Relaxed structures: ScInN2

A uniaxial stress strained ScInN2 along [001]. Positive strain is tensile. The atoms and the rest of the lattice relaxed, so that the only stress is the imposed one.

ScInN2 (P-4m2), relaxed in r2SCAN (VASP):
{"group": "P-4m2", "cell": {"a": 3.515, "c": 4.881}, "sites": [["In", "1c", 0.5, 0.5, 0.5], ["N", "2g", 0, 0.5, 0.2377], ["Sc", "1a", 0, 0, 0]]}

ScInN2 (P-4m2), relaxed in WC (GPAW):
{"group": "P-4m2", "cell": {"a": 3.496, "c": 4.836}, "sites": [["In", "1c", 0.5, 0.5, 0.5], ["N", "2g", 0, 0.5, 0.2363], ["Sc", "1a", 0, 0, 0]]}

ScInN2 (P-4m2), relaxed in rSCAN (VASP):
{"group": "P-4m2", "cell": {"a": 3.51, "c": 4.871}, "sites": [["In", "1c", 0.5, 0.5, 0.5], ["N", "2g", 0, 0.5, 0.2376], ["Sc", "1a", 0, 0, 0]]}

ScInN2 (P-4m2), -1.5% uniaxial strain along [001], relaxed in r2SCAN (VASP):
{"group": "P-4m2", "cell": {"a": 3.536, "c": 4.807}, "sites": [["In", "1c", 0.5, 0.5, 0.5], ["N", "2g", 0, 0.5, 0.2374], ["Sc", "1a", 0, 0, 0]]}

ScInN2 (P-4m2), -1.5% uniaxial strain along [001], relaxed in PBEsol (Quantum ESPRESSO):
{"group": "P-4m2", "cell": {"a": 3.515, "c": 4.762}, "sites": [["In", "1c", 0.5, 0.5, 0.5], ["N", "2g", 0, 0.5, 0.2364], ["Sc", "1a", 0, 0, 0]]}

ScInN2 (P-4m2), -1.5% uniaxial strain along [001], relaxed in rSCAN (VASP):
{"group": "P-4m2", "cell": {"a": 3.531, "c": 4.797}, "sites": [["In", "1c", 0.5, 0.5, 0.5], ["N", "2g", 0, 0.5, 0.2374], ["Sc", "1a", 0, 0, 0]]}

ScInN2 (P-4m2), -0.75% uniaxial strain along [001], relaxed in r2SCAN (VASP):
{"group": "P-4m2", "cell": {"a": 3.525, "c": 4.844}, "sites": [["In", "1c", 0.5, 0.5, 0.5], ["N", "2g", 0, 0.5, 0.2375], ["Sc", "1a", 0, 0, 0]]}

ScInN2 (P-4m2), -0.75% uniaxial strain along [001], relaxed in PBEsol (Quantum ESPRESSO):
{"group": "P-4m2", "cell": {"a": 3.504, "c": 4.798}, "sites": [["In", "1c", 0.5, 0.5, 0.5], ["N", "2g", 0, 0.5, 0.2365], ["Sc", "1a", 0, 0, 0]]}

ScInN2 (P-4m2), -0.75% uniaxial strain along [001], relaxed in rSCAN (VASP):
{"group": "P-4m2", "cell": {"a": 3.52, "c": 4.833}, "sites": [["In", "1c", 0.5, 0.5, 0.5], ["N", "2g", 0, 0.5, 0.2375], ["Sc", "1a", 0, 0, 0]]}

ScInN2 (P-4m2), +0.75% uniaxial strain along [001], relaxed in r2SCAN (VASP):
{"group": "P-4m2", "cell": {"a": 3.505, "c": 4.917}, "sites": [["In", "1c", 0.5, 0.5, 0.5], ["N", "2g", 0, 0.5, 0.2378], ["Sc", "1a", 0, 0, 0]]}

ScInN2 (P-4m2), +0.75% uniaxial strain along [001], relaxed in PBEsol (Quantum ESPRESSO):
{"group": "P-4m2", "cell": {"a": 3.484, "c": 4.871}, "sites": [["In", "1c", 0.5, 0.5, 0.5], ["N", "2g", 0, 0.5, 0.2368], ["Sc", "1a", 0, 0, 0]]}

ScInN2 (P-4m2), +0.75% uniaxial strain along [001], relaxed in rSCAN (VASP):
{"group": "P-4m2", "cell": {"a": 3.5, "c": 4.906}, "sites": [["In", "1c", 0.5, 0.5, 0.5], ["N", "2g", 0, 0.5, 0.2377], ["Sc", "1a", 0, 0, 0]]}

ScInN2 (P-4m2), +1.5% uniaxial strain along [001], relaxed in r2SCAN (VASP):
{"group": "P-4m2", "cell": {"a": 3.494, "c": 4.954}, "sites": [["In", "1c", 0.5, 0.5, 0.5], ["N", "2g", 0, 0.5, 0.2379], ["Sc", "1a", 0, 0, 0]]}

ScInN2 (P-4m2), +1.5% uniaxial strain along [001], relaxed in PBEsol (Quantum ESPRESSO):
{"group": "P-4m2", "cell": {"a": 3.473, "c": 4.907}, "sites": [["In", "1c", 0.5, 0.5, 0.5], ["N", "2g", 0, 0.5, 0.237], ["Sc", "1a", 0, 0, 0]]}

ScInN2 (P-4m2), +1.5% uniaxial strain along [001], relaxed in WC (GPAW):
{"group": "P-4m2", "cell": {"a": 3.476, "c": 4.908}, "sites": [["In", "1c", 0.5, 0.5, 0.5], ["N", "2g", 0, 0.5, 0.2366], ["Sc", "1a", 0, 0, 0]]}

ScInN2 (P-4m2), +1.5% uniaxial strain along [001], relaxed in rSCAN (VASP):
{"group": "P-4m2", "cell": {"a": 3.49, "c": 4.943}, "sites": [["In", "1c", 0.5, 0.5, 0.5], ["N", "2g", 0, 0.5, 0.2378], ["Sc", "1a", 0, 0, 0]]}

ScInN2 (P-4m2), +1.5% uniaxial strain along [001], other dimensions held, relaxed in r2SCAN (VASP):
{"group": "P-4m2", "cell": {"a": 3.515, "c": 4.954}, "sites": [["In", "1c", 0.5, 0.5, 0.5], ["N", "2g", 0, 0.5, 0.2377], ["Sc", "1a", 0, 0, 0]]}

ScInN2 (P-4m2), +1.5% uniaxial strain along [001], other dimensions held, relaxed in PBEsol (Quantum ESPRESSO):
{"group": "P-4m2", "cell": {"a": 3.494, "c": 4.907}, "sites": [["In", "1c", 0.5, 0.5, 0.5], ["N", "2g", 0, 0.5, 0.2367], ["Sc", "1a", 0, 0, 0]]}

ScInN2 (P-4m2), +1.5% uniaxial strain along [001], other dimensions held, relaxed in rSCAN (VASP):
{"group": "P-4m2", "cell": {"a": 3.511, "c": 4.943}, "sites": [["In", "1c", 0.5, 0.5, 0.5], ["N", "2g", 0, 0.5, 0.2377], ["Sc", "1a", 0, 0, 0]]}
